Relaxed structures: Ir2AuZn3

In Ir2AuZn3, one Zn atom in 12 (8-fold site) was replaced by Ga or In. All runs used one cell of 24 atoms, in which the atoms and the lattice relaxed.

Ir2AuZn3 (C2/m), relaxed in r2SCAN:
{"group": "C2/m", "cell": {"a": 4.219, "b": 12.731, "c": 3.145, "beta": 90.04}, "sites": [["Au", "2a", 0, 0, 0], ["Ir", "4g", 0, 0.3382, 0], ["Zn", "2d", 0, 0.5, 0.5], ["Zn", "4h", 0, 0.1751, 0.5]]}

Ir2AuZn3 (C2/m), relaxed in PBEsol:
{"group": "C2/m", "cell": {"a": 4.202, "b": 12.665, "c": 3.133, "beta": 90.04}, "sites": [["Au", "2a", 0, 0, 0], ["Ir", "4g", 0, 0.3377, 0], ["Zn", "2d", 0, 0.5, 0.5], ["Zn", "4h", 0, 0.1742, 0.5]]}

Ir2AuZn3 (C2/m), relaxed in HSE06:
{"group": "C2/m", "cell": {"a": 4.231, "b": 12.768, "c": 3.148, "beta": 90.04}, "sites": [["Au", "2a", 0, 0, 0], ["Ir", "4g", 0, 0.3385, 0], ["Zn", "2d", 0, 0.5, 0.5], ["Zn", "4h", 0, 0.1756, 0.5]]}

Ga substituting for Zn (8-fold site) in Ir2AuZn3 (C2/m), 1 in 12, relaxed in r2SCAN:
{"group": "C2/m", "cell": {"a": 7.578, "b": 12.748, "c": 7.574, "beta": 111.95}, "sites": [["Au", "4i", 0.1228, 0.5, 0.8737], ["Au", "4i", 0.1263, 0, 0.3773], ["Ga", "2a", 0, 0, 0], ["Ir", "8j", 0.1225, 0.1589, 0.8774], ["Ir", "8j", 0.1257, 0.3387, 0.3743], ["Zn", "2d", 0, 0.5, 0.5], ["Zn", "4g", 0, 0.324, 0], ["Zn", "4h", 0, 0.1759, 0.5], ["Zn", "4i", 0.2495, 0.5, 0.2502], ["Zn", "8j", 0.2466, 0.3228, 0.7481]]}

Ga substituting for Zn (8-fold site) in Ir2AuZn3 (C2/m), 1 in 12, relaxed in PBEsol:
{"group": "C2/m", "cell": {"a": 7.552, "b": 12.678, "c": 7.546, "beta": 112.0}, "sites": [["Au", "4i", 0.1228, 0.5, 0.8737], ["Au", "4i", 0.1263, 0, 0.3774], ["Ga", "2a", 0, 0, 0], ["Ir", "8j", 0.1226, 0.1596, 0.8774], ["Ir", "8j", 0.1257, 0.3382, 0.3743], ["Zn", "2d", 0, 0.5, 0.5], ["Zn", "4g", 0, 0.325, 0], ["Zn", "4h", 0, 0.1751, 0.5], ["Zn", "4i", 0.2497, 0.5, 0.25], ["Zn", "8j", 0.2467, 0.3238, 0.7481]]}

Ga substituting for Zn (8-fold site) in Ir2AuZn3 (C2/m), 1 in 12, relaxed in HSE06:
{"group": "C2/m", "cell": {"a": 7.592, "b": 12.766, "c": 7.588, "beta": 111.85}, "sites": [["Au", "4i", 0.1233, 0.5, 0.8739], ["Au", "4i", 0.1262, 0, 0.3768], ["Ga", "2a", 0, 0, 0], ["Ir", "8j", 0.1223, 0.1585, 0.8775], ["Ir", "8j", 0.1257, 0.3389, 0.3744], ["Zn", "2d", 0, 0.5, 0.5], ["Zn", "4g", 0, 0.3237, 0], ["Zn", "4h", 0, 0.1762, 0.5], ["Zn", "4i", 0.2493, 0.5, 0.2505], ["Zn", "8j", 0.2465, 0.3223, 0.7482]]}

In substituting for Zn (8-fold site) in Ir2AuZn3 (C2/m), 1 in 12, relaxed in r2SCAN:
{"group": "C2/m", "cell": {"a": 7.638, "b": 12.818, "c": 7.636, "beta": 112.38}, "sites": [["Au", "4i", 0.1133, 0.5, 0.8711], ["Au", "4i", 0.1278, 0, 0.3878], ["In", "2a", 0, 0, 0], ["Ir", "8j", 0.1255, 0.3392, 0.3736], ["Ir", "8j", 0.128, 0.1657, 0.8727], ["Zn", "2d", 0, 0.5, 0.5], ["Zn", "4g", 0, 0.3243, 0], ["Zn", "4h", 0, 0.1781, 0.5], ["Zn", "4i", 0.2464, 0, 0.7545], ["Zn", "8j", 0.2495, 0.1745, 0.2539]]}

In substituting for Zn (8-fold site) in Ir2AuZn3 (C2/m), 1 in 12, relaxed in PBEsol:
{"group": "C2/m", "cell": {"a": 7.612, "b": 12.74, "c": 7.609, "beta": 112.45}, "sites": [["Au", "4i", 0.1132, 0.5, 0.871], ["Au", "4i", 0.1276, 0, 0.388], ["In", "2a", 0, 0, 0], ["Ir", "8j", 0.1256, 0.3386, 0.3734], ["Ir", "8j", 0.1281, 0.1664, 0.8726], ["Zn", "2d", 0, 0.5, 0.5], ["Zn", "4g", 0, 0.3253, 0], ["Zn", "4h", 0, 0.1772, 0.5], ["Zn", "4i", 0.2463, 0, 0.7547], ["Zn", "8j", 0.2496, 0.1732, 0.2538]]}

In substituting for Zn (8-fold site) in Ir2AuZn3 (C2/m), 1 in 12, relaxed in HSE06:
{"group": "C2/m", "cell": {"a": 7.648, "b": 12.845, "c": 7.646, "beta": 112.22}, "sites": [["Au", "4i", 0.1142, 0.5, 0.8715], ["Au", "4i", 0.1275, 0, 0.3868], ["In", "2a", 0, 0, 0], ["Ir", "8j", 0.1254, 0.3394, 0.3736], ["Ir", "8j", 0.1276, 0.165, 0.8732], ["Zn", "2d", 0, 0.5, 0.5], ["Zn", "4g", 0, 0.3239, 0], ["Zn", "4h", 0, 0.1784, 0.5], ["Zn", "4i", 0.2469, 0, 0.7538], ["Zn", "8j", 0.25, 0.1752, 0.2538]]}
